Relaxed structures: SrO

In SrO, a fraction x of the O atoms was replaced by Se. Every composition used one cell of 8 atoms with 4 of these sites, and the atoms and the lattice relaxed.

Sr4SeO3 (Pm-3m), unstable to distortion according to a learned potential, relaxed in WC (Quantum ESPRESSO):
{"group": "Pm-3m", "cell": {"a": 5.502}, "sites": [["O", "3c", 0, 0.5, 0.5], ["Se", "1a", 0, 0, 0], ["Sr", "1b", 0.5, 0.5, 0.5], ["Sr", "3d", 0, 0, 0.5]]}

Sr2SeO (P4/mmm), relaxed in PBEsol (VASP):
{"group": "P4/mmm", "cell": {"a": 4.095, "c": 5.804}, "sites": [["O", "1d", 0.5, 0.5, 0.5], ["Se", "1a", 0, 0, 0], ["Sr", "1b", 0, 0, 0.5], ["Sr", "1c", 0.5, 0.5, 0]]}

Sr2SeO (P4/mmm), relaxed in WC (Quantum ESPRESSO):
{"group": "P4/mmm", "cell": {"a": 4.09, "c": 5.797}, "sites": [["O", "1d", 0.5, 0.5, 0.5], ["Se", "1a", 0, 0, 0], ["Sr", "1b", 0, 0, 0.5], ["Sr", "1c", 0.5, 0.5, 0]]}

Sr4Se3O (Pm-3m), unstable to distortion according to a learned potential, relaxed in PBEsol (VASP):
{"group": "Pm-3m", "cell": {"a": 6.021}, "sites": [["O", "1b", 0.5, 0.5, 0.5], ["Se", "3d", 0, 0, 0.5], ["Sr", "1a", 0, 0, 0], ["Sr", "3c", 0, 0.5, 0.5]]}

Sr4Se3O (Pm-3m), unstable to distortion according to a learned potential, relaxed in WC (Quantum ESPRESSO):
{"group": "Pm-3m", "cell": {"a": 6.015}, "sites": [["O", "1b", 0.5, 0.5, 0.5], ["Se", "3d", 0, 0, 0.5], ["Sr", "1a", 0, 0, 0], ["Sr", "3c", 0, 0.5, 0.5]]}

SrSe (Fm-3m), relaxed in WC (Quantum ESPRESSO):
{"group": "Fm-3m", "cell": {"a": 6.198}, "sites": [["Se", "4a", 0, 0, 0], ["Sr", "4b", 0, 0, 0.5]]}
